Crystal record: ZrSi4Ge5 (Imm2)

ZrSi4Ge5 was derived from SnSi4Ge5 (Imm2; itself made from Ge by substitution) by replacing Sn by Zr.

How was it computed?
The geometry is from PBEsol (VASP, 500 eV cutoff) under symmetry constraints. Values from the machine-learned potential SevenNet-0 follow a separate relaxation.

Computing times, on virtual CPUs of a shared server
Method | k-points | One run
PBEsol (VASP) | 8×8×8 | 2.4 min on 8 CPUs
SevenNet-0 | n/a | under 1 s on 1 CPU
One run is the wall time to compute the 10-atom cell from scratch, at fixed geometry with those k-points, plus any analysis of its bands, orbitals and charges, which differs between methods.

A machine-learned potential finds that this structure, once disturbed, distorts and gains at least 126 meV per atom. The density of states is a broadened average over interpolated bands, and can be 20% or more from the value at the Fermi level itself.

Where are the atoms?
data_ZrSi4Ge5
_symmetry_space_group_name_H-M 'Imm2'
_symmetry_Int_Tables_number 44
_cell_length_a 3.925
_cell_length_b 3.943
_cell_length_c 29.343
_cell_angle_alpha 90
_cell_angle_beta 90
_cell_angle_gamma 90
loop_
_atom_site_label
_atom_site_fract_x
_atom_site_fract_y
_atom_site_fract_z
Si1 0 0.5 0.1435
Si2 0 0 0.8108
Si3 0 0 0.4055
Si4 0.5 0 0.4505
Ge1 0 0 0.9976
Ge2 0.5 0 0.047
Ge3 0 0 0.5959
Ge4 0 0 0.1899
Ge5 0 0.5 0.358
Zr1 0.5 0 0.2514

What does the calculation predict?
Method | Formation energy (eV/atom) | Volume per atom (Å³) | Density of states at E_F (states/eV per atom)
PBEsol | 0.169 | 22.71 | 0.28
SevenNet-0 | 0.111 | 23.06 | n/a

It has no band gap in PBEsol, and the states at the Fermi level are mainly Zr d and Ge p. The tight-binding model GFN1-xTB has no result, as it failed a test of convergence.

What is known of its stability?
At 0 K, SevenNet-0 finds a vibration that is very soft or unstable. In PBEsol it is unstable against its elements.